Orthorhombic EuLuCuS3 from first principles

The starting structure is Materials Project mp-1212752.

Method
VASP relaxed the atoms and the lattice in PBE+U, with PBE PAW potentials (S, Cu, Eu, Lu_3), a 520 eV cutoff, Gaussian smearing of 0.05 eV, U = 6 eV on Eu f and 6×6×2 k-points along the computed cell's own vectors. The spins are collinear and spin–orbit coupling is left out, so no moment has an orbital part. An atom's moment is the part within a sphere round it, so the atoms' moments needn't add up to the cell's. In a test, a search of spin orders like the one below ended with antiparallel spins for three in four known antiferromagnets, and with parallel ones for seven in eight ferromagnets.

Computing times, on virtual CPUs of a shared server
Method | k-points | Work | Runs | Total CPU time
PBE+U (VASP) | 6×6×2 | 1 cell of 12 atoms, relaxed | 9 | 35 h
A total includes any relaxation, mostly from another method's geometry, and further runs for band edges, spin states, other properties or references, whose cells and meshes can differ.

The PBE+U formation energy is against the pure elements, each relaxed by the same method. It includes the fitted corrections of Wang et al. (2021) that the Materials Project uses: −0.503 eV for each S. In a test on known compounds, such values lay typically 0.05 eV per atom from measured enthalpies, and over 0.18 in one case of ten. It doesn't show whether the crystal is stable against other compounds.

Results
Net spin moment of the 12-atom cell: PBE+U gives 14.00 μB
Formation energy: PBE+U gives −1.926 eV/atom
Volume: PBE+U gives 21.08 Å³ per atom

In PBE+U the state given has parallel spins, and a gap at the computed k-points. Its spins started with sizes of 1 μB on Cu and 7 μB on Eu. The crystal was first relaxed from a start with parallel spins, and one other pattern of signs was then tried at that geometry. The first state is the one given. The other had antiparallel spins that cancel, and lay 2 meV per atom of Eu above it. So small a difference leaves the true order open. The relaxation kept the symmetry of the atoms and their starting spins. Any distortions of under 0.02 Å were then averaged out.

Structure
The crystal is orthorhombic (Cmcm). Its 12-atom cell in JSON:
{"lattice_angstrom": [[1.9455, -6.4754, 0.0], [1.9455, 6.4754, 0.0], [0.0, 0.0, 10.0418]], "species": ["S", "S", "S", "S", "S", "S", "Cu", "Cu", "Eu", "Eu", "Lu", "Lu"], "fractional": [[0.6353, 0.3647, 0.0652], [0.3647, 0.6353, 0.9348], [0.3647, 0.6353, 0.5652], [0.6353, 0.3647, 0.4348], [0.9231, 0.0769, 0.25], [0.0769, 0.9231, 0.75], [0.5271, 0.4729, 0.25], [0.4729, 0.5271, 0.75], [0.2501, 0.7499, 0.25], [0.7499, 0.2501, 0.75], [0.0, 0.0, 0.0], [0.0, 0.0, 0.5]]}

Spin moments in μB, in the same order of atoms:
PBE+U: −0.02 −0.02 −0.02 −0.02 −0.01 −0.01 −0.01 −0.01 6.73 6.73 0.00 0.00